Relaxed structures: Hf2ZrS2Se4

In Hf2ZrS2Se4, one Se atom in 16 (site 3 of 4) was replaced by As or Sb. All runs used one cell of 36 atoms, in which the atoms and the lattice relaxed.

Hf2ZrS2Se4 (P3m1), relaxed in PBE+D3(BJ) (VASP):
{"group": "P3m1", "cell": {"a": 3.687, "c": 17.879}, "sites": [["Hf", "1a", 0, 0, 0.0002], ["Hf", "1a", 0, 0, 0.6574], ["S", "1b", "1/3", "2/3", 0.4211], ["S", "1c", "2/3", "1/3", 0.5799], ["Se", "1b", "1/3", "2/3", 0.0895], ["Se", "1b", "1/3", "2/3", 0.748], ["Se", "1c", "2/3", "1/3", 0.2504], ["Se", "1c", "2/3", "1/3", 0.911], ["Zr", "1a", 0, 0, 0.3425]]}

As substituting for Se (site 3 of 4) in Hf2ZrS2Se4 (P3m1), 1 in 16, spin-polarized, relaxed in PBE+D3(BJ) (VASP):
{"group": "P3m1", "cell": {"a": 7.357, "c": 17.754}, "sites": [["As", "1a", 0, 0, 0.9069], ["Hf", "1c", "2/3", "1/3", 0.6596], ["Hf", "1c", "2/3", "1/3", 0.9996], ["Hf", "3d", 0.1647, 0.3295, 0.9988], ["Hf", "3d", 0.1666, 0.3333, 0.6583], ["S", "1a", 0, 0, 0.58], ["S", "1b", "1/3", "2/3", 0.4218], ["S", "3d", 0.3336, 0.1668, 0.4217], ["S", "3d", 0.5006, 0.0012, 0.5805], ["Se", "1a", 0, 0, 0.2494], ["Se", "1b", "1/3", "2/3", 0.0889], ["Se", "1b", "1/3", "2/3", 0.7495], ["Se", "3d", 0.0003, 0.5001, 0.2492], ["Se", "3d", 0.3312, 0.1656, 0.7503], ["Se", "3d", 0.3344, 0.1672, 0.0902], ["Se", "3d", 0.5006, 0.0012, 0.9093], ["Zr", "1c", "2/3", "1/3", 0.3421], ["Zr", "3d", 0.1666, 0.3333, 0.3423]]}

Sb substituting for Se (site 3 of 4) in Hf2ZrS2Se4 (P3m1), 1 in 16, relaxed in PBE+D3(BJ) (VASP):
{"group": "P3m1", "cell": {"a": 7.349, "c": 18.014}, "sites": [["Hf", "1c", "2/3", "1/3", 0.0014], ["Hf", "1c", "2/3", "1/3", 0.6558], ["Hf", "3d", 0.1668, 0.3335, 0.6559], ["Hf", "3d", 0.1677, 0.3354, 0.004], ["S", "1a", 0, 0, 0.579], ["S", "1b", "1/3", "2/3", 0.4214], ["S", "3d", 0.0001, 0.5, 0.5786], ["S", "3d", 0.333, 0.1665, 0.4216], ["Sb", "1a", 0, 0, 0.8941], ["Se", "1a", 0, 0, 0.2512], ["Se", "1b", "1/3", "2/3", 0.0928], ["Se", "1b", "1/3", "2/3", 0.7466], ["Se", "3d", 0.0001, 0.5, 0.9124], ["Se", "3d", 0.3332, 0.1666, 0.7464], ["Se", "3d", 0.3349, 0.1675, 0.0915], ["Se", "3d", 0.5002, 0.0005, 0.2514], ["Zr", "1c", "2/3", "1/3", 0.3431], ["Zr", "3d", 0.1666, 0.3332, 0.3432]]}
